Relaxed structures: Mn5CoSn6

In Mn5CoSn6, every Sn atom was replaced by Si or In. Each began in the structure of Mn5CoSn6, and the atoms and the lattice relaxed within its symmetry.

Mn5CoSn6 (Immm), spin-polarized, relaxed in HSE12s (doubtful):
{"group": "Immm", "cell": {"a": 5.813, "b": 9.698, "c": 9.791}, "sites": [["Co", "2b", 0, 0.5, 0.5], ["Mn", "2c", 0, 0, 0.5], ["Mn", "8m", 0.2477, 0.5, 0.257], ["Sn", "2a", 0, 0, 0], ["Sn", "2d", 0, 0.5, 0], ["Sn", "8l", 0, 0.2503, 0.3343]]}

Mn5CoSn6 (Immm), spin-polarized, relaxed in HSE06 (doubtful):
{"group": "Immm", "cell": {"a": 5.686, "b": 9.524, "c": 9.612}, "sites": [["Co", "2b", 0, 0.5, 0.5], ["Mn", "2c", 0, 0, 0.5], ["Mn", "8m", 0.2493, 0.5, 0.2554], ["Sn", "2a", 0, 0, 0], ["Sn", "2d", 0, 0.5, 0], ["Sn", "8l", 0, 0.2509, 0.3353]]}

Mn5CoSi6 (Immm), spin-polarized, not the ground state, relaxed in HSE12s (doubtful):
{"group": "Immm", "cell": {"a": 5.41, "b": 8.403, "c": 8.951}, "sites": [["Co", "2b", 0, 0.5, 0.5], ["Mn", "2c", 0, 0, 0.5], ["Mn", "8m", 0.2497, 0.5, 0.2571], ["Si", "2a", 0, 0, 0], ["Si", "2d", 0, 0.5, 0], ["Si", "8l", 0, 0.2498, 0.3497]]}

Mn5CoSi6 (Immm), spin-polarized, not the ground state, relaxed in HSE06 (doubtful):
{"group": "Immm", "cell": {"a": 4.967, "b": 7.977, "c": 8.453}, "sites": [["Co", "2b", 0, 0.5, 0.5], ["Mn", "2c", 0, 0, 0.5], ["Mn", "8m", 0.249, 0.5, 0.2526], ["Si", "2a", 0, 0, 0], ["Si", "2d", 0, 0.5, 0], ["Si", "8l", 0, 0.2466, 0.3372]]}

Mn5CoIn6 (Immm), spin-polarized, relaxed in HSE12s (doubtful):
{"group": "Immm", "cell": {"a": 5.819, "b": 9.639, "c": 9.862}, "sites": [["Co", "2b", 0, 0.5, 0.5], ["In", "2a", 0, 0, 0], ["In", "2d", 0, 0.5, 0], ["In", "8l", 0, 0.2513, 0.3367], ["Mn", "2c", 0, 0, 0.5], ["Mn", "8m", 0.2479, 0.5, 0.2568]]}

Mn5CoIn6 (Immm), spin-polarized, relaxed in HSE06 (doubtful):
{"group": "Immm", "cell": {"a": 5.719, "b": 9.524, "c": 9.682}, "sites": [["Co", "2b", 0, 0.5, 0.5], ["In", "2a", 0, 0, 0], ["In", "2d", 0, 0.5, 0], ["In", "8l", 0, 0.2509, 0.3347], ["Mn", "2c", 0, 0, 0.5], ["Mn", "8m", 0.2472, 0.5, 0.2578]]}
